Relaxed structures: Ge2Bi2S2Te3

In Ge2Bi2S2Te3, one S atom in 8 (next to 3 Bi) was replaced by P or Se. All runs used one cell of 36 atoms, in which the atoms and the lattice relaxed.

P substituting for S (next to 3 Bi) in Ge2Bi2S2Te3 (R3m), 1 in 8, spin-polarized, relaxed in r2SCAN+rVV10:
{"group": "R3m", "cell": {"a": 8.221, "c": 51.849}, "sites": [["Bi", "3a", 0, 0, 0.1008], ["Bi", "3a", 0, 0, 0.6828], ["Bi", "9b", 0.0007, 0.5003, 0.0985], ["Bi", "9b", 0.0082, 0.5041, 0.6807], ["Ge", "3a", 0, 0, 0.5121], ["Ge", "3a", 0, 0, 0.9166], ["Ge", "9b", 0.0018, 0.5009, 0.5107], ["Ge", "9b", 0.0031, 0.5015, 0.9163], ["P", "3a", 0, 0, 0.9868], ["S", "3a", 0, 0, 0.6018], ["S", "9b", 0.1686, 0.3372, 0.9355], ["S", "9b", 0.1691, 0.3383, 0.3226], ["Te", "3a", 0, 0, 0.2057], ["Te", "3a", 0, 0, 0.3938], ["Te", "3a", 0, 0, 0.8031], ["Te", "9b", 0.1678, 0.3355, 0.5396], ["Te", "9b", 0.1681, 0.3362, 0.7252], ["Te", "9b", 0.1682, 0.3363, 0.1363]]}

P substituting for S (next to 3 Bi) in Ge2Bi2S2Te3 (R3m), 1 in 8, spin-polarized, relaxed in rVV10:
{"group": "R3m", "cell": {"a": 8.431, "c": 52.352}, "sites": [["Bi", "3a", 0, 0, 0.1], ["Bi", "3a", 0, 0, 0.6822], ["Bi", "9b", 0.001, 0.5005, 0.0974], ["Bi", "9b", 0.0074, 0.5037, 0.6795], ["Ge", "3a", 0, 0, 0.5125], ["Ge", "3a", 0, 0, 0.9188], ["Ge", "9b", 0.0019, 0.501, 0.5111], ["Ge", "9b", 0.0038, 0.5019, 0.9187], ["P", "3a", 0, 0, 0.9858], ["S", "3a", 0, 0, 0.6039], ["S", "9b", 0.1686, 0.3372, 0.9374], ["S", "9b", 0.1696, 0.3393, 0.3221], ["Te", "3a", 0, 0, 0.2062], ["Te", "3a", 0, 0, 0.3924], ["Te", "3a", 0, 0, 0.8016], ["Te", "9b", 0.1677, 0.3354, 0.5401], ["Te", "9b", 0.1684, 0.3369, 0.1351], ["Te", "9b", 0.1686, 0.3372, 0.7242]]}

Se substituting for S (next to 3 Bi) in Ge2Bi2S2Te3 (R3m), 1 in 8, relaxed in r2SCAN+rVV10:
{"group": "R3m", "cell": {"a": 8.26, "c": 52.015}, "sites": [["Bi", "3a", 0, 0, 0.0992], ["Bi", "3a", 0, 0, 0.6824], ["Bi", "9b", 0.167, 0.334, 0.4327], ["Bi", "9b", 0.1682, 0.3365, 0.0161], ["Ge", "3a", 0, 0, 0.5112], ["Ge", "3a", 0, 0, 0.9159], ["Ge", "9b", 0.0002, 0.5001, 0.5113], ["Ge", "9b", 0.1669, 0.3337, 0.2495], ["S", "3a", 0, 0, 0.6015], ["S", "9b", 0.0013, 0.5007, 0.9904], ["S", "9b", 0.1668, 0.3336, 0.9345], ["Se", "3a", 0, 0, 0.9873], ["Te", "3a", 0, 0, 0.2057], ["Te", "3a", 0, 0, 0.3923], ["Te", "3a", 0, 0, 0.8024], ["Te", "9b", 0.0002, 0.5001, 0.8022], ["Te", "9b", 0.0003, 0.5001, 0.2057], ["Te", "9b", 0.0005, 0.5002, 0.3915]]}

Se substituting for S (next to 3 Bi) in Ge2Bi2S2Te3 (R3m), 1 in 8, relaxed in rVV10:
{"group": "R3m", "cell": {"a": 8.451, "c": 52.642}, "sites": [["Bi", "3a", 0, 0, 0.3192], ["Bi", "3a", 0, 0, 0.9021], ["Bi", "9b", 0.0005, 0.5003, 0.9016], ["Bi", "9b", 0.0034, 0.5017, 0.3182], ["Ge", "3a", 0, 0, 0.0822], ["Ge", "3a", 0, 0, 0.4886], ["Ge", "9b", 0.0007, 0.5004, 0.0815], ["Ge", "9b", 0.1667, 0.3335, 0.8218], ["S", "3a", 0, 0, 0.3962], ["S", "9b", 0.1669, 0.3338, 0.7302], ["S", "9b", 0.1678, 0.3355, 0.3437], ["Se", "3a", 0, 0, 0.0135], ["Te", "3a", 0, 0, 0.1986], ["Te", "3a", 0, 0, 0.6083], ["Te", "3a", 0, 0, 0.7938], ["Te", "9b", 0.1669, 0.3338, 0.1272], ["Te", "9b", 0.1671, 0.3341, 0.5323], ["Te", "9b", 0.1672, 0.3344, 0.9427]]}
